Monoclinic SrMoWS6 from first principles

SrMoWS6 was built from SrW2O6 (C2/m) by replacing O by S, then replacing 50% of the W by Mo in an ordered pattern, then rearranging the Mo and W atoms into a pattern of space group C2/c.

How was it computed?
We optimised the atoms and lattice with plane-wave HSE06 in VASP, keeping the symmetry. For comparison we relaxed it with r2SCAN (VASP).

Computing times, on virtual CPUs of a shared AMD EPYC server
Method | k-points | One run
HSE06 (VASP) | 3×3×2 | not given
r2SCAN (VASP) | 4×4×2 | not given
TASK (VASP) | 4×4×2 | not given
B3LYP (Quantum ESPRESSO) | 2×2×1 | 4.5 min on 12 CPUs
One run is the wall time to compute the 18-atom cell from scratch, at fixed geometry with those k-points, plus any analysis of its bands, orbitals and charges, which differs between methods. Semilocal runs correct the energies, forces and stresses of HSE06 (VASP) for a coarse k-mesh, and a single run's time leaves them out.

Spin-orbit coupling is left out of the properties listed below, though the crystal holds W. The formation energy's elemental references include the S8 molecule. The HSE06 k-mesh is coarse, which can put its gap about 0.05 eV off.

Where are the atoms?
The crystal is monoclinic (C2/c). Its primitive cell in extended XYZ format, in Å:
18
Lattice="-5.9279 0 0.345 -2.9639 5.3197 0.1725 0.9748 0 -13.5367" pbc="T T T"
S -2.948 0.027 -8.305
S -6.4 5.307 -1.364
S -1.517 0.027 -11.655
S -4.969 5.307 -4.715
S -4.145 2.028 -11.153
S -4.633 2.013 -4.361
S -3.284 3.322 -8.658
S -3.773 3.307 -1.866
S -6.249 2.028 -8.462
S -6.735 2.013 -1.717
S -1.182 3.322 -11.302
S -1.668 3.307 -4.557
Sr -5.928 0.007 0.345
Sr -5.44 0.007 -6.423
Mo -5.197 3.927 -9.808
Mo -2.72 1.408 -3.212
W -5.684 3.906 -3.039
W -2.233 1.428 -9.98

What does the calculation predict?
Property | Method and value
Band gap (eV) | HSE06 gives 1.19, r2SCAN gives 0.68
Formation energy (eV/atom) | HSE06 gives −0.840, r2SCAN gives −0.964
Volume per atom (Å³) | HSE06 gives 23.62, r2SCAN gives 23.78

In HSE06 the gap is indirect; the valence edge is mainly S p and Mo d. The hybrid B3LYP in the program Quantum ESPRESSO disagrees on the band gap, giving 1.60 eV.

What is known of its stability?
At 0 K, the machine-learned potential PET-OMAD-S finds a vibration that is very soft or unstable.